Relaxed structures: SiGe

In SiGe, one Ge atom in 21 (site 2 of 7) was replaced by Sb, Pb or Bi. All runs used one cell of 42 atoms, in which the atoms and the lattice relaxed.

SiGe (Cm), relaxed in PBE (GPAW):
{"group": "Cm", "cell": {"a": 6.871, "b": 3.967, "c": 22.805, "beta": 95.77}, "sites": [["Ge", "2a", 0.0703, 0.5, 0.7109], ["Ge", "2a", 0.1417, 0, 0.4251], ["Ge", "2a", 0.2149, 0.5, 0.1447], ["Ge", "2a", 0.2498, 0, 0.7494], ["Ge", "2a", 0.2862, 0, 0.8588], ["Ge", "2a", 0.3212, 0.5, 0.4637], ["Ge", "2a", 0.4658, 0.5, 0.8973], ["Si", "2a", 0.0015, 0, 0.0045], ["Si", "2a", 0.0346, 0.5, 0.6037], ["Si", "2a", 0.106, 0, 0.3181], ["Si", "2a", 0.1792, 0.5, 0.0374], ["Si", "2a", 0.3569, 0.5, 0.5708], ["Si", "2a", 0.3936, 0, 0.1806], ["Si", "2a", 0.4283, 0, 0.285]]}

SiGe (Cm), relaxed in SCAN (VASP):
{"group": "Cm", "cell": {"a": 6.793, "b": 3.922, "c": 22.544, "beta": 95.77}, "sites": [["Ge", "2a", 0.0708, 0.5, 0.7116], ["Ge", "2a", 0.1416, 0, 0.4251], ["Ge", "2a", 0.2144, 0.5, 0.1442], ["Ge", "2a", 0.2502, 0, 0.7499], ["Ge", "2a", 0.2861, 0, 0.8589], ["Ge", "2a", 0.3212, 0.5, 0.4639], ["Ge", "2a", 0.4655, 0.5, 0.8972], ["Si", "2a", 0.0017, 0, 0.0042], ["Si", "2a", 0.0351, 0.5, 0.6044], ["Si", "2a", 0.1058, 0, 0.318], ["Si", "2a", 0.1792, 0.5, 0.0369], ["Si", "2a", 0.3573, 0.5, 0.5711], ["Si", "2a", 0.393, 0, 0.18], ["Si", "2a", 0.428, 0, 0.2845]]}

Sb substituting for Ge (site 2 of 7) in SiGe (Cm), 1 in 21, relaxed in PBE (GPAW):
42
Lattice="0.0096 6.8979 0.0061 5.9882 3.4573 0.0122 -2.0311 -1.1727 -22.757" pbc="T T T"
Ge -0.027 2.28 -20.421
Ge 3.961 2.288 -20.414
Ge 1.97 5.732 -20.412
Ge -0.035 -0.02 -19.552
Ge 1.965 3.431 -19.546
Ge 3.964 6.883 -19.549
Ge -0.03 -0.017 -17.064
Ge 1.97 3.434 -17.058
Ge 3.969 6.887 -17.065
Ge -0.031 4.577 -16.2
Ge 3.962 4.59 -16.194
Ge 1.977 8.028 -16.194
Si -0.023 4.581 -13.765
Si 3.969 4.592 -13.758
Si 1.982 8.033 -13.758
Si -0.02 2.279 -13.052
Si 3.963 2.295 -13.046
Si 1.966 5.73 -13.048
Ge 0.12 2.217 -10.624
Ge 3.979 2.447 -10.618
Ge 1.856 5.666 -10.62
Sb 3.979 6.892 -9.66
Ge -0.018 -0.009 -9.622
Ge 1.982 3.441 -9.616
Si -0.002 -0.001 -7.184
Si 1.997 3.45 -7.178
Si 3.998 6.903 -7.051
Si 1.974 1.159 -6.434
Si 0.019 4.606 -6.434
Si 3.99 4.581 -6.428
Si 1.995 1.157 -4.067
Si 0.014 4.603 -4.067
Si 3.998 4.601 -4.061
Ge 0 2.301 -3.274
Ge 2.005 5.752 -3.267
Ge 4.002 9.199 -3.261
Si 0.005 2.302 -0.834
Si 2.006 5.753 -0.828
Si 4.005 9.203 -0.822
Si -0.001 0 -0.103
Si 1.999 3.451 -0.097
Si 3.997 6.903 -0.088

Pb substituting for Ge (site 2 of 7) in SiGe (Cm), 1 in 21, relaxed in PBE (GPAW):
42
Lattice="0.0002 6.9034 0.0001 5.9788 3.4519 0.0003 -1.9937 -1.1511 -22.812" pbc="T T T"
Ge 0.002 2.299 -20.471
Ge 3.985 2.304 -20.471
Ge 1.989 5.751 -20.462
Ge -0.002 0 -19.595
Ge 1.992 3.45 -19.595
Ge 3.986 6.904 -19.615
Ge -0.001 0 -17.109
Ge 1.992 3.45 -17.109
Ge 3.986 6.904 -17.139
Ge -0.01 4.596 -16.252
Ge 3.985 4.614 -16.252
Ge 2.003 8.047 -16.252
Si -0.01 4.597 -13.818
Si 3.985 4.613 -13.818
Si 2.002 8.048 -13.818
Si 0.02 2.289 -13.077
Si 3.985 2.325 -13.077
Si 1.972 5.741 -13.076
Ge 0.137 2.222 -10.655
Ge 3.985 2.459 -10.655
Ge 1.855 5.673 -10.654
Ge 0 0 -9.695
Ge 1.993 3.451 -9.695
Pb 3.985 6.903 -9.699
Si 0 0 -7.239
Si 1.993 3.451 -7.239
Si 3.986 6.903 -7.071
Si 1.977 1.159 -6.443
Si 0.015 4.611 -6.444
Si 3.986 4.585 -6.443
Si 1.978 1.159 -4.074
Si 0.015 4.611 -4.076
Si 3.986 4.585 -4.074
Ge -0.009 2.307 -3.267
Ge 2.001 5.758 -3.267
Ge 3.987 9.194 -3.267
Si -0.004 2.305 -0.83
Si 1.997 5.755 -0.83
Si 3.987 9.199 -0.83
Si 0 0.002 -0.093
Si 1.995 3.451 -0.093
Si 3.985 6.903 -0.08

Bi substituting for Ge (site 2 of 7) in SiGe (Cm), 1 in 21, relaxed in PBE (GPAW):
42
Lattice="0.0091 6.9059 0.0017 5.9943 3.4608 0.0035 -2.0081 -1.1594 -22.8235" pbc="T T T"
Ge -0.002 2.295 -20.488
Ge 3.988 2.306 -20.487
Ge 1.992 5.751 -20.479
Ge -0.012 -0.006 -19.614
Ge 1.99 3.448 -19.613
Ge 3.993 6.906 -19.63
Ge -0.008 -0.005 -17.126
Ge 1.993 3.45 -17.124
Ge 3.994 6.907 -17.148
Ge -0.013 4.593 -16.268
Ge 3.988 4.614 -16.266
Ge 2.005 8.048 -16.266
Si -0.007 4.597 -13.829
Si 3.994 4.615 -13.829
Si 2.009 8.052 -13.829
Si 0.01 2.289 -13.106
Si 3.988 2.32 -13.105
Si 1.982 5.745 -13.104
Ge 0.182 2.196 -10.687
Ge 3.994 2.516 -10.685
Ge 1.815 5.648 -10.681
Ge -0.009 0 -9.654
Ge 1.997 3.448 -9.652
Bi 3.995 6.907 -9.687
Si 0.002 0.002 -7.204
Si 2.004 3.456 -7.203
Si 4.004 6.912 -6.99
Si 1.973 1.165 -6.432
Si 0.029 4.617 -6.435
Si 3.997 4.582 -6.431
Si 1.99 1.161 -4.067
Si 0.017 4.61 -4.068
Si 4.001 4.598 -4.066
Ge -0.005 2.306 -3.271
Ge 2.01 5.761 -3.272
Ge 4.005 9.204 -3.268
Si 0 2.305 -0.832
Si 2.007 5.759 -0.829
Si 4.007 9.209 -0.828
Si -0.002 0 -0.101
Si 2 3.454 -0.099
Si 3.999 6.909 -0.087

Bi substituting for Ge (site 2 of 7) in SiGe (Cm), 1 in 21, relaxed in SCAN (VASP):
42
Lattice="0.0014 6.8281 -0.0001 5.9155 3.4153 -0.0002 -1.9712 -1.1381 -22.5508" pbc="T T T"
Ge 0.004 2.275 -20.231
Ge 3.945 2.28 -20.232
Ge 1.97 5.689 -20.217
Ge -0.002 0.002 -19.369
Ge 1.973 3.412 -19.369
Ge 3.947 6.831 -19.387
Ge 0.002 0.002 -16.917
Ge 1.975 3.415 -16.917
Ge 3.947 6.83 -16.941
Ge -0.006 4.548 -16.074
Ge 3.946 4.565 -16.073
Ge 1.984 7.962 -16.073
Si -0.008 4.547 -13.665
Si 3.944 4.563 -13.666
Si 1.982 7.961 -13.666
Si 0.017 2.266 -12.957
Si 3.943 2.296 -12.957
Si 1.956 5.681 -12.955
Ge 0.193 2.168 -10.573
Ge 3.946 2.498 -10.573
Ge 1.781 5.58 -10.566
Ge -0.002 0.005 -9.557
Ge 1.975 3.411 -9.557
Bi 3.945 6.829 -9.6
Si -0.002 0 -7.142
Si 1.971 3.413 -7.142
Si 3.94 6.826 -6.919
Si 1.947 1.149 -6.368
Si 3.941 4.526 -6.368
Si 0.021 4.563 -6.37
Si 1.961 1.144 -4.021
Si 3.944 4.54 -4.021
Si 0.01 4.558 -4.021
Ge -0.009 2.28 -3.225
Ge 1.979 5.694 -3.228
Ge 3.944 9.095 -3.225
Si -0.001 2.281 -0.813
Si 1.979 5.694 -0.814
Si 3.949 9.101 -0.813
Si 0.002 0.003 -0.089
Si 1.976 3.415 -0.089
Si 3.945 6.829 -0.073
